Computed properties of Hf4WS4Se6 (P3m1)

This crystal was derived from Hf4TiS4Se6 (P3m1; itself made from HfSe2 by substitution) by replacing Ti by W.

Structure relaxed by rev-vdW-DF2 in the program VASP. Also run on that structure: the hybrid HSE06 (VASP). Relaxed separately: r2SCAN+rVV10 (VASP).

Computing times, on virtual CPUs of a shared Intel Xeon server
Method | k-points | One run
rev-vdW-DF2 (VASP) | 10×10×1 | 2.1 min on 16 CPUs
r2SCAN+rVV10 (VASP) | 10×10×1 | 3.3 min on 8 CPUs
HSE06 (VASP) | 10×10×1 | 39 min on 16 CPUs
One run is the wall time to compute the 15-atom cell from scratch, at fixed geometry with those k-points, plus any analysis of its bands, orbitals and charges, which differs between methods. HSE06 (VASP) takes its exact exchange from every second k-point along each axis.

A machine-learned potential finds that this structure, once disturbed, distorts and gains at least 34 meV per atom. The formation energy's elemental references include the S8 molecule. HSE06 tends to make a metal's bands too wide and its moments too large, so a GGA is often nearer to measurement. The density of states is a broadened average over interpolated bands, and can be 20% or more from the value at the Fermi level itself. A review of the runs doubts the density of states, as the average over energy may be far from the value at the Fermi level itself, and can even change the other way.

Formation energy (eV/atom): r2SCAN+rVV10 gives −1.408
Volume per atom (Å³): rev-vdW-DF2 gives 22.71, r2SCAN+rVV10 gives 23.07
Density of states within 0.4 eV of E_F (states/eV per atom): rev-vdW-DF2 gives 0.23, HSE06 gives 0.16, r2SCAN+rVV10 gives 0.20

It has no band gap in rev-vdW-DF2, and the states at the Fermi level are mainly W d and Hf d. It has none in HSE06 either.

The crystal is trigonal (P3m1). Its primitive cell in POSCAR format:
Hf4WS4Se6
1.0
3.6152 0 0
-1.8076 3.1308 0
0 0 30.0916
S W Se Hf
4 1 6 4
Direct
0.3333 0.6667 0.0518
0.6667 0.3333 0.5533
0.6667 0.3333 0.7471
0.3333 0.6667 0.6499
0 0 0.1988
0.6667 0.3333 0.1475
0.6667 0.3333 0.3464
0.3333 0.6667 0.2502
0.3333 0.6667 0.4551
0.6667 0.3333 0.9491
0.3333 0.6667 0.8496
0 0 0.004
0 0 0.401
0 0 0.6017
0 0 0.7946